Relaxed structures: La3Co

Films of La3Co with (100) faces were cut to different thicknesses. Each has the bulk's composition, and bare surfaces. The in-plane lattice was held at the bulk's, and all atoms relaxed.

La3Co (Pnma), relaxed in r2SCAN:
{"group": "Pnma", "cell": {"a": 6.964, "b": 9.943, "c": 6.854}, "sites": [["Co", "4c", 0.1321, 0.75, 0.4532], ["La", "4c", 0.0759, 0.25, 0.1241], ["La", "8d", 0.1449, 0.0657, 0.6714]]}

La3Co (Pnma), relaxed in PBEsol:
{"group": "Pnma", "cell": {"a": 6.919, "b": 9.838, "c": 6.48}, "sites": [["Co", "4c", 0.1253, 0.75, 0.4352], ["La", "4c", 0.0618, 0.25, 0.1369], ["La", "8d", 0.1544, 0.0686, 0.6683]]}

The (100) surface of La3Co (Pnma), 3.5 Å film, relaxed in r2SCAN:
8
Lattice="9.9367 0 0 0 6.8572 0 0 0 15.604" pbc="T T F"
La 7.453 5.738 5.989
La 5.288 2.39 7.233
La 9.617 2.39 7.233
Co 7.453 0.391 7.492
Co 2.484 3.82 8.112
La 0.319 5.818 8.371
La 4.649 5.818 8.371
La 2.484 2.31 9.615

The (100) surface of La3Co (Pnma), 3.5 Å film, relaxed in PBEsol:
8
Lattice="9.8376 0 0 0 6.4802 0 0 0 15.604" pbc="T T F"
La 7.378 5.435 6.062
La 5.215 2.24 7.16
La 9.542 2.24 7.16
Co 7.378 0.395 7.691
Co 2.459 3.636 7.913
La 0.296 5.48 8.444
La 4.623 5.48 8.444
La 2.459 2.195 9.542

The (100) surface of La3Co (Pnma), 6.9 Å film, relaxed in r2SCAN:
16
Lattice="9.9367 0 0 0 6.8572 0 0 0 19.0631" pbc="T T F"
La 7.453 6.378 6.403
La 0.01 2.533 7.124
La 4.958 2.533 7.124
Co 2.484 2.961 7.497
Co 7.453 0.654 8.229
La 0.815 5.912 8.465
La 4.153 5.912 8.465
La 7.453 4.302 9.281
La 2.484 2.555 9.782
La 5.783 0.945 10.598
La 9.122 0.945 10.598
Co 2.484 6.203 10.834
Co 7.453 3.896 11.566
La 4.978 4.324 11.939
La 9.927 4.324 11.939
La 2.484 0.48 12.66

The (100) surface of La3Co (Pnma), 6.9 Å film, relaxed in PBEsol:
16
Lattice="9.8376 0 0 0 6.4802 0 0 0 19.0631" pbc="T T F"
La 7.378 5.963 6.438
La 4.983 2.345 7.179
La 9.774 2.345 7.179
Co 2.459 2.929 7.494
Co 7.378 0.689 8.291
La 0.795 5.552 8.456
La 4.123 5.552 8.456
La 7.378 4.087 9.309
La 2.459 2.393 9.755
La 5.714 0.928 10.607
La 9.042 0.928 10.607
Co 2.459 5.791 10.772
Co 7.378 3.552 11.569
La 0.064 4.135 11.884
La 4.855 4.135 11.884
La 2.459 0.517 12.625

The (100) surface of La3Co (Pnma), 10.4 Å film, relaxed in r2SCAN:
24
Lattice="9.9367 0 0 0 6.8572 0 0 0 22.5222" pbc="T T F"
La 7.453 6.134 6.512
La 5.35 2.436 7.095
La 9.555 2.436 7.095
Co 2.484 3.437 7.308
Co 7.453 0.612 8.313
La 0.778 5.602 8.444
La 4.191 5.602 8.444
La 2.484 2.531 9.369
La 7.453 4.458 9.676
Co 2.484 5.917 10.396
La 5.695 1.301 10.52
La 9.211 1.301 10.52
La 0.726 4.729 12.002
La 4.242 4.729 12.002
Co 7.453 2.489 12.126
La 2.484 1.03 12.847
La 7.453 5.96 13.153
La 5.746 2.173 14.078
La 9.159 2.173 14.078
Co 2.484 4.041 14.209
Co 7.453 0.008 15.214
La 0.382 5.865 15.427
La 4.586 5.865 15.427
La 2.484 2.705 16.01

The (100) surface of La3Co (Pnma), 10.4 Å film, relaxed in PBEsol:
24
Lattice="9.8376 0 0 0 6.4802 0 0 0 22.5222" pbc="T T F"
La 7.378 5.702 6.606
La 5.317 2.268 7.17
La 9.44 2.268 7.17
Co 2.459 3.294 7.316
Co 7.378 0.667 8.45
La 0.782 5.378 8.428
La 4.137 5.378 8.428
La 2.459 2.366 9.386
La 7.378 4.162 9.742
Co 2.459 5.736 10.417
La 5.589 1.126 10.569
La 9.167 1.126 10.569
La 0.671 4.366 11.953
La 4.248 4.366 11.953
Co 7.378 2.496 12.105
La 2.459 0.922 12.78
La 7.378 5.606 13.136
La 5.701 2.138 14.094
La 9.055 2.138 14.094
Co 2.459 3.907 14.072
Co 7.378 0.054 15.206
La 0.398 5.508 15.352
La 4.521 5.508 15.352
La 2.459 2.462 15.916
